Computed properties of La6InSn3 (Pmm2)

La6InSn3 was modelled from La3In2 (Immm) by replacing 75% of the In by Tl in an ordered pattern, then replacing Tl by Sn.

Structure relaxed by PBEsol in our DFT code. Relaxed separately: the hybrid HSE06 (our DFT code), the machine-learned potential PET-MAD-S 1.6 and r2SCAN (our DFT code).

Computing times, on virtual CPUs of a shared AMD EPYC server
Method | k-points | One run
PBEsol (our DFT code) | 6×4×4 | 1.8 min on 1 CPU
r2SCAN (our DFT code) | 6×4×4 | 2.1 min on 1 CPU
r2SCAN-L (VASP) | 6×4×4 | not given
HSE06 (our DFT code) | 6×4×4 | 2.9 min on 12 CPUs
HISS (our DFT code) | 6×4×4 | 2.3 min on 12 CPUs
PET-MAD-S 1.6 | n/a | under 1 s on 1 CPU
One run is the wall time to compute the 10-atom cell from scratch, at fixed geometry with those k-points, plus any analysis of its bands, orbitals and charges, which differs between methods.

HSE06 tends to make a metal's bands too wide and its moments too large, so a GGA is often nearer to measurement. The density of states is a broadened average over interpolated bands, and can be 20% or more from the value at the Fermi level itself.

Property | Method and value
Formation energy (eV/atom) | PBEsol gives −0.636, HSE06 gives −0.737, PET-MAD-S 1.6 gives −0.723, r2SCAN gives −0.724
Volume per atom (Å³) | PBEsol gives 30.93, HSE06 gives 33.42, PET-MAD-S 1.6 gives 32.26, r2SCAN gives 33.43
Density of states at E_F (states/eV per atom) | PBEsol gives 1.10, HSE06 gives 0.75, r2SCAN gives 0.94
Highest phonon at Γ (cm⁻¹) | PBEsol gives 156, PET-MAD-S 1.6 gives 150, r2SCAN gives 153

It has no band gap in PBEsol, and the states at the Fermi level are mainly La d. It has none in HSE06 or HISS either.

At 0 K, PBEsol finds a vibration that is very soft or unstable.

The crystal is orthorhombic (Pmm2). Its primitive cell in POSCAR format:
La6InSn3
1.0
0 -5.0399 0
0 0 -7.3008
8.4069 0 0
Sn In La
3 1 6
Direct
0 0.7957 0.5
0.5 0.2962 0
0 0.205 0.5
0.5 0.7028 0
0 0.9998 0
0.5 0.5004 0.5
0.5 0.0009 0.3035
0 0.4991 0.8024
0 0.4991 0.1976
0.5 0.0009 0.6965